Magnetic moments of K2Cr2Al2O7 (P-3m1)

The starting structure is that of K2Sb2Al2O7 (P-3m1), with Sb replaced by Cr.

VASP relaxed the atoms and the lattice in PBE+U, with PBE PAW potentials (O, Al, K_sv, Cr_pv), a 520 eV cutoff, Gaussian smearing of 0.05 eV, U = 3.7 eV on Cr d and 5×5×3 k-points along the computed cell's own vectors. r2SCAN was run once at that geometry, with no U, from the same starting spins. Its potential for Cr has the 3p shell in the core. The spins are collinear and spin–orbit coupling is left out, so no moment has an orbital part. An atom's moment is the part within a sphere round it, so the atoms' moments needn't add up to the cell's. In a test, such moments on V to Ni lay typically 0.2 to 0.4 μB from measured ordered moments. In a test, a search of spin orders like the one below ended with antiparallel spins for three in four known antiferromagnets, and with parallel ones for seven in eight ferromagnets.

Computing times, on virtual CPUs of a shared server
Method | k-points | Work | Runs | Total CPU time
PBE+U (VASP) | 5×5×3 | 1 cell of 13 atoms, relaxed | 8 | 58 min
r2SCAN (VASP) | 5×5×3 | 1 cell of 13 atoms, fixed geometry | 1 | 12 min
A total includes any relaxation, mostly from another method's geometry, and further runs for band edges, spin states, other properties or references, whose cells and meshes can differ.

A machine-learned potential finds that the relaxed structure, once disturbed, distorts and gains about 76 meV per atom or more. The PBE+U formation energy is against the pure elements, each relaxed by the same method but with no U on Cr. It includes the fitted corrections of Wang et al. (2021) that the Materials Project uses: −0.687 eV for each O and −1.999 eV for each Cr. In a test on known compounds, such values lay typically 0.05 eV per atom from measured enthalpies, and over 0.18 in one case of ten. It doesn't show whether the crystal is stable against other compounds.

The crystal is trigonal (P-3m1). Its 13-atom cell in POSCAR format:
K2Cr2Al2O7
1.0
5.8685 0 0
-2.9343 5.0823 0
0 0 8.762
O Al K Cr
7 2 2 2
Direct
0.8397 0.6794 0.2786
0.1603 0.3206 0.7214
0.1603 0.8397 0.7214
0.3206 0.1603 0.2786
0 0 0
0.8397 0.1603 0.2786
0.6794 0.8397 0.7214
0 0 0.1958
0 0 0.8042
0.3333 0.6667 0.3669
0.6667 0.3333 0.6331
0.3333 0.6667 0.7644
0.6667 0.3333 0.2356

Spin moments in μB, in the same order of atoms:
PBE+U: 0.04 −0.04 −0.04 0.04 0.00 0.04 −0.04 0.00 0.00 0.00 0.00 2.90 −2.90
r2SCAN: 0.03 −0.03 −0.03 0.03 0.00 0.03 −0.03 −0.01 0.01 0.00 0.00 2.77 −2.77

Property | Method and value
Net spin moment of the 13-atom cell | PBE+U gives 0.00 μB, r2SCAN gives 0.00 μB
Formation energy | PBE+U gives −2.399 eV/atom
Volume | PBE+U gives 20.10 Å³ per atom

In PBE+U the state given has antiparallel spins that cancel, and a gap at the computed k-points. Its spins started with sizes of 4 μB on Cr. The crystal was first relaxed from a start with parallel spins, and two other patterns of signs were then tried at that geometry. The lower lay 2 meV per atom of Cr below the first state, so it was relaxed in its turn and is the one given. The first had parallel spins, with a net moment of 6.00 μB for this cell. So small a difference leaves the true order open. The relaxation kept the symmetry of the atoms and their starting spins. Any distortions of under 0.02 Å were then averaged out.